Relaxed structures: Ga4AlPAs4

Biaxial strain was applied to Ga4AlPAs4 in the (0001) plane. Positive strain is tensile. Indices refer to the conventional cell of the ordered crystal (R3m). The atoms and the rest of the lattice relaxed, so that the only stress is the imposed one.

Ga4AlPAs4 (R3m), relaxed in HSE06:
{"group": "R3m", "cell": {"a": 3.989, "c": 48.83}, "sites": [["Al", "3a", 0, 0, 0.8014], ["As", "3a", 0, 0, 0.0503], ["As", "3a", 0, 0, 0.2489], ["As", "3a", 0, 0, 0.4511], ["As", "3a", 0, 0, 0.6496], ["Ga", "3a", 0, 0, 0], ["Ga", "3a", 0, 0, 0.1985], ["Ga", "3a", 0, 0, 0.4007], ["Ga", "3a", 0, 0, 0.5993], ["P", "3a", 0, 0, 0.85]]}

Ga4AlPAs4 (R3m), relaxed in PBEsol:
{"group": "R3m", "cell": {"a": 3.974, "c": 48.632}, "sites": [["Al", "3a", 0, 0, 0.1986], ["As", "3a", 0, 0, 0.3504], ["As", "3a", 0, 0, 0.549], ["As", "3a", 0, 0, 0.751], ["As", "3a", 0, 0, 0.9497], ["Ga", "3a", 0, 0, 0], ["Ga", "3a", 0, 0, 0.4007], ["Ga", "3a", 0, 0, 0.5993], ["Ga", "3a", 0, 0, 0.8014], ["P", "3a", 0, 0, 0.1499]]}

Ga4AlPAs4 (R3m), -0.75% biaxial strain in the (0001) plane, relaxed in HSE06:
{"group": "R3m", "cell": {"a": 3.959, "c": 48.995}, "sites": [["Al", "3a", 0, 0, 0.1985], ["As", "3a", 0, 0, 0.3505], ["As", "3a", 0, 0, 0.549], ["As", "3a", 0, 0, 0.7512], ["As", "3a", 0, 0, 0.9498], ["Ga", "3a", 0, 0, 0.4006], ["Ga", "3a", 0, 0, 0.5992], ["Ga", "3a", 0, 0, 0.8014], ["Ga", "3a", 0, 0, 0.9999], ["P", "3a", 0, 0, 0.1501]]}

Ga4AlPAs4 (R3m), -0.75% biaxial strain in the (0001) plane, relaxed in PBEsol:
{"group": "R3m", "cell": {"a": 3.945, "c": 48.808}, "sites": [["Al", "3a", 0, 0, 0.8015], ["As", "3a", 0, 0, 0.0502], ["As", "3a", 0, 0, 0.2489], ["As", "3a", 0, 0, 0.4509], ["As", "3a", 0, 0, 0.6495], ["Ga", "3a", 0, 0, 0.0001], ["Ga", "3a", 0, 0, 0.1987], ["Ga", "3a", 0, 0, 0.4008], ["Ga", "3a", 0, 0, 0.5994], ["P", "3a", 0, 0, 0.8501]]}

Ga4AlPAs4 (R3m), -0.75% biaxial strain in the (0001) plane, relaxed in r2SCAN:
{"group": "R3m", "cell": {"a": 3.95, "c": 48.869}, "sites": [["Al", "3a", 0, 0, 0.8014], ["As", "3a", 0, 0, 0.0502], ["As", "3a", 0, 0, 0.2489], ["As", "3a", 0, 0, 0.4509], ["As", "3a", 0, 0, 0.6495], ["Ga", "3a", 0, 0, 0.0001], ["Ga", "3a", 0, 0, 0.1987], ["Ga", "3a", 0, 0, 0.4008], ["Ga", "3a", 0, 0, 0.5994], ["P", "3a", 0, 0, 0.85]]}

Ga4AlPAs4 (R3m), -1.5% biaxial strain in the (0001) plane, relaxed in HSE06:
{"group": "R3m", "cell": {"a": 3.929, "c": 49.164}, "sites": [["Al", "3a", 0, 0, 0.8016], ["As", "3a", 0, 0, 0.0501], ["As", "3a", 0, 0, 0.2487], ["As", "3a", 0, 0, 0.4509], ["As", "3a", 0, 0, 0.6494], ["Ga", "3a", 0, 0, 0.0002], ["Ga", "3a", 0, 0, 0.1987], ["Ga", "3a", 0, 0, 0.4009], ["Ga", "3a", 0, 0, 0.5995], ["P", "3a", 0, 0, 0.8498]]}

Ga4AlPAs4 (R3m), -1.5% biaxial strain in the (0001) plane, relaxed in PBEsol:
{"group": "R3m", "cell": {"a": 3.915, "c": 48.988}, "sites": [["Al", "3a", 0, 0, 0.1983], ["As", "3a", 0, 0, 0.3506], ["As", "3a", 0, 0, 0.5492], ["As", "3a", 0, 0, 0.7512], ["As", "3a", 0, 0, 0.9499], ["Ga", "3a", 0, 0, 0.4005], ["Ga", "3a", 0, 0, 0.5992], ["Ga", "3a", 0, 0, 0.8012], ["Ga", "3a", 0, 0, 0.9998], ["P", "3a", 0, 0, 0.15]]}

Ga4AlPAs4 (R3m), -1.5% biaxial strain in the (0001) plane, relaxed in r2SCAN:
{"group": "R3m", "cell": {"a": 3.92, "c": 49.034}, "sites": [["Al", "3a", 0, 0, 0.1984], ["As", "3a", 0, 0, 0.3506], ["As", "3a", 0, 0, 0.5492], ["As", "3a", 0, 0, 0.7512], ["As", "3a", 0, 0, 0.9499], ["Ga", "3a", 0, 0, 0.4005], ["Ga", "3a", 0, 0, 0.5992], ["Ga", "3a", 0, 0, 0.8012], ["Ga", "3a", 0, 0, 0.9998], ["P", "3a", 0, 0, 0.1501]]}

Ga4AlPAs4 (R3m), -2.25% biaxial strain in the (0001) plane, relaxed in HSE06:
{"group": "R3m", "cell": {"a": 3.899, "c": 49.338}, "sites": [["Al", "3a", 0, 0, 0.8017], ["As", "3a", 0, 0, 0.05], ["As", "3a", 0, 0, 0.2486], ["As", "3a", 0, 0, 0.4507], ["As", "3a", 0, 0, 0.6493], ["Ga", "3a", 0, 0, 0.0003], ["Ga", "3a", 0, 0, 0.1989], ["Ga", "3a", 0, 0, 0.401], ["Ga", "3a", 0, 0, 0.5996], ["P", "3a", 0, 0, 0.8498]]}

Ga4AlPAs4 (R3m), -2.25% biaxial strain in the (0001) plane, relaxed in PBEsol:
{"group": "R3m", "cell": {"a": 3.885, "c": 49.174}, "sites": [["Al", "3a", 0, 0, 0.1982], ["As", "3a", 0, 0, 0.3507], ["As", "3a", 0, 0, 0.5494], ["As", "3a", 0, 0, 0.7513], ["As", "3a", 0, 0, 0.9501], ["Ga", "3a", 0, 0, 0.4004], ["Ga", "3a", 0, 0, 0.5991], ["Ga", "3a", 0, 0, 0.8011], ["Ga", "3a", 0, 0, 0.9997], ["P", "3a", 0, 0, 0.1501]]}

Ga4AlPAs4 (R3m), -2.25% biaxial strain in the (0001) plane, relaxed in r2SCAN:
{"group": "R3m", "cell": {"a": 3.89, "c": 49.204}, "sites": [["Al", "3a", 0, 0, 0.8017], ["As", "3a", 0, 0, 0.05], ["As", "3a", 0, 0, 0.2487], ["As", "3a", 0, 0, 0.4507], ["As", "3a", 0, 0, 0.6493], ["Ga", "3a", 0, 0, 0.0003], ["Ga", "3a", 0, 0, 0.1989], ["Ga", "3a", 0, 0, 0.4009], ["Ga", "3a", 0, 0, 0.5996], ["P", "3a", 0, 0, 0.8498]]}

Ga4AlPAs4 (R3m), -2.25% biaxial strain in the (0001) plane, other dimensions held, relaxed in HSE06:
{"group": "R3m", "cell": {"a": 3.899, "c": 48.83}, "sites": [["Al", "3a", 0, 0, 0.8017], ["As", "3a", 0, 0, 0.0501], ["As", "3a", 0, 0, 0.2487], ["As", "3a", 0, 0, 0.4508], ["As", "3a", 0, 0, 0.6494], ["Ga", "3a", 0, 0, 0.0002], ["Ga", "3a", 0, 0, 0.1988], ["Ga", "3a", 0, 0, 0.4009], ["Ga", "3a", 0, 0, 0.5995], ["P", "3a", 0, 0, 0.8499]]}

Ga4AlPAs4 (R3m), -2.25% biaxial strain in the (0001) plane, other dimensions held, relaxed in PBEsol:
{"group": "R3m", "cell": {"a": 3.885, "c": 48.632}, "sites": [["Al", "3a", 0, 0, 0.1983], ["As", "3a", 0, 0, 0.3506], ["As", "3a", 0, 0, 0.5493], ["As", "3a", 0, 0, 0.7513], ["As", "3a", 0, 0, 0.95], ["Ga", "3a", 0, 0, 0.4005], ["Ga", "3a", 0, 0, 0.5991], ["Ga", "3a", 0, 0, 0.8012], ["Ga", "3a", 0, 0, 0.9998], ["P", "3a", 0, 0, 0.15]]}

Ga4AlPAs4 (R3m), -2.25% biaxial strain in the (0001) plane, other dimensions held, relaxed in r2SCAN:
{"group": "R3m", "cell": {"a": 3.89, "c": 48.708}, "sites": [["Al", "3a", 0, 0, 0.8016], ["As", "3a", 0, 0, 0.0501], ["As", "3a", 0, 0, 0.2488], ["As", "3a", 0, 0, 0.4508], ["As", "3a", 0, 0, 0.6494], ["Ga", "3a", 0, 0, 0.0002], ["Ga", "3a", 0, 0, 0.1989], ["Ga", "3a", 0, 0, 0.4009], ["Ga", "3a", 0, 0, 0.5996], ["P", "3a", 0, 0, 0.8499]]}
